Cu2Sn2AsBiSb2 (C2)

This crystal was derived from Zn2Sn2AsSb3 (C2) by replacing 33.3% of the Sb by Bi in an ordered pattern, then replacing Zn by Cu.

Method
We optimised the atoms and lattice with plane-wave r2SCAN in our DFT code, keeping the symmetry. We then ran the hybrid HSE06 (VASP) on the result. For comparison we relaxed it with PBEsol (our DFT code).

Computing times, on virtual CPUs of a shared Intel Xeon server
Method | k-points | One run
r2SCAN (our DFT code) | 6×6×6 | 4.1 min on 1 CPU
PBEsol (our DFT code) | 6×6×6 | 2.5 min on 1 CPU
r2SCAN+SOC (our DFT code) | 6×6×6 | 2.9 min on 4 CPUs
HSE12s (our DFT code) | 6×6×6 | 3.1 min on 8 CPUs
HSE06 (VASP) | 6×6×6 | not given
One run is the wall time to compute the 8-atom cell from scratch, at fixed geometry with those k-points, plus any analysis of its bands, orbitals and charges, which differs between methods. HSE06 (VASP) takes its exact exchange from every second k-point along each axis.

The cell's proportions changed by 25% as it relaxed. HSE06 tends to make a metal's bands too wide and its moments too large, so a GGA is often nearer to measurement. The density of states is a broadened average over interpolated bands, and can be 20% or more from the value at the Fermi level itself. A review of the runs doubts the density of states from LDA (CP2K), as this method may have relaxed the cell to another structure than the given one.

Structure
The crystal is monoclinic (C2). Its primitive cell in POSCAR format:
Cu2Sn2AsBiSb2
1.0
6.1655 -3.2854 0.3603
6.1655 3.2854 0.3603
-2.1701 0 5.4207
Cu As Sn Bi Sb
2 1 2 1 2
Direct
0.1605 0.0882 0.8362
0.9118 0.8395 0.1638
0.2008 0.7992 0.5
0.6016 0.6569 0.3785
0.3431 0.3984 0.6215
0.7644 0.2356 0
0.9416 0.5241 0.8047
0.4759 0.0584 0.1953

Stability
At 0 K, r2SCAN finds no imaginary vibration at the zone centre. In r2SCAN it is unstable against its elements.

Properties
Property | Method and value
Formation energy (eV/atom) | r2SCAN gives 0.060, PBEsol gives 0.101
Volume per atom (Å³) | r2SCAN gives 28.09, PBEsol gives 27.33
Bulk modulus (GPa) | PBEsol gives 44
Density of states at E_F (states/eV per atom) | r2SCAN gives 0.14, HSE06 gives 0.06, PBEsol gives 0.12
Shear modulus (GPa) | PBEsol gives 17
Debye temperature from elasticity (K) | PBEsol gives 175

It has no band gap in r2SCAN. It has none in HSE06 either. Local-orbital LDA in the program CP2K disagrees on the density of states at E_F, giving 0.41 states/eV per atom.